Relaxed structures: CoTe

In CoTe, every Co atom was replaced by Mn, Cu or Zn. Each began in the structure of CoTe, and the atoms and the lattice relaxed within its symmetry.

CoTe (P4/nmm), relaxed in rVV10:
{"group": "P4/nmm", "origin": 2, "cell": {"a": 3.779, "c": 6.12}, "sites": [["Co", "2a", 0.25, 0.75, 0], ["Te", "2c", 0.25, 0.25, 0.7313]]}

MnTe (P4/nmm), spin-polarized, not the ground state, relaxed in rVV10:
{"group": "P4/nmm", "origin": 2, "cell": {"a": 3.74, "c": 6.518}, "sites": [["Mn", "2a", 0.25, 0.75, 0], ["Te", "2c", 0.25, 0.25, 0.7254]]}

CuTe (P4/nmm), relaxed in rVV10:
{"group": "P4/nmm", "origin": 2, "cell": {"a": 3.89, "c": 6.27}, "sites": [["Cu", "2a", 0.25, 0.75, 0], ["Te", "2c", 0.25, 0.25, 0.7153]]}

CuTe (P4/nmm), relaxed in r2SCAN+rVV10:
{"group": "P4/nmm", "origin": 2, "cell": {"a": 3.803, "c": 6.277}, "sites": [["Cu", "2a", 0.25, 0.75, 0], ["Te", "2c", 0.25, 0.25, 0.7212]]}

ZnTe (P4/nmm), relaxed in rVV10:
{"group": "P4/nmm", "origin": 2, "cell": {"a": 4.333, "c": 6.008}, "sites": [["Te", "2c", 0.25, 0.25, 0.718], ["Zn", "2a", 0.25, 0.75, 0]]}

MnTe (P4/nmm), held on the lattice of CoTe, spin-polarized, relaxed in rVV10:
{"group": "P4/nmm", "origin": 2, "cell": {"a": 3.779, "c": 6.12}, "sites": [["Mn", "2a", 0.25, 0.75, 0], ["Te", "2c", 0.25, 0.25, 0.7142]]}

MnTe (P4/nmm), held on the lattice of CoTe, spin-polarized, relaxed in r2SCAN+rVV10 (doubtful):
{"group": "P4/nmm", "origin": 2, "cell": {"a": 3.71, "c": 6.036}, "sites": [["Mn", "2a", 0.25, 0.75, 0], ["Te", "2c", 0.25, 0.25, 0.6978]]}
